Y3BiO4Se2 (Amm2)

This crystal was built from Bi2O2Se (I4/mmm) by replacing 75% of the Bi by Y in an ordered pattern.

The geometry is from PBEsol (VASP, 520 eV cutoff) under symmetry constraints. Single-point runs followed with the hybrid HSEsol (VASP). Values from the machine-learned potential MACE-MPA-0 follow a separate relaxation.

Computing times, on virtual CPUs of a shared server
Method | k-points | One run
PBEsol (VASP) | 5×6×6 | 3.6 min on 1 CPU
TPSS (VASP) | 5×6×6 | 7.6 min on 1 CPU
HSEsol (VASP) | 3×3×3 | 15 min on 2 CPUs
MACE-MPA-0 | n/a | under 1 s on 1 CPU
One run is the wall time to compute the 10-atom cell from scratch, at fixed geometry with those k-points, plus any analysis of its bands, orbitals and charges, which differs between methods.

The HSEsol k-mesh misses a band edge, which was reached by a step of 0.18 eV along the PBEsol bands. Spin-orbit coupling is left out of the properties listed below, though the crystal holds Bi.

Property | PBEsol | HSEsol | MACE-MPA-0
Band gap (eV) | 1.70 | 2.54 | n/a
Formation energy (eV/atom) | −2.634 | n/a | −2.619
Volume per atom (Å³) | 17.37 | n/a | 18.25
Mean static permittivity | 35.7 | n/a | n/a

In PBEsol the gap is indirect; the valence edge is mainly Se p.

At 0 K, PBEsol finds no imaginary vibration at the zone centre, though MACE-MPA-0 finds almost no stiffness against one strain.

The crystal is orthorhombic (Amm2). Its primitive cell in JSON:
{"lattice_angstrom": [[-3.8079, 3.8079, 0.0], [-3.8108, -3.8108, 0.0], [1.9054, 1.9054, 5.9848]], "species": ["O", "O", "O", "O", "Se", "Se", "Y", "Y", "Y", "Bi"], "fractional": [[0.7494, 0.0027, 0.5035], [0.2506, 0.5009, 0.5035], [0.7494, 0.5009, 0.5035], [0.2506, 0.0027, 0.5035], [0.0, 0.9959, 0.9917], [0.5, 0.4939, 0.9878], [0.0, 0.3486, 0.6973], [0.5, 0.8466, 0.6932], [0.5, 0.1577, 0.3154], [0.0, 0.6503, 0.3005]]}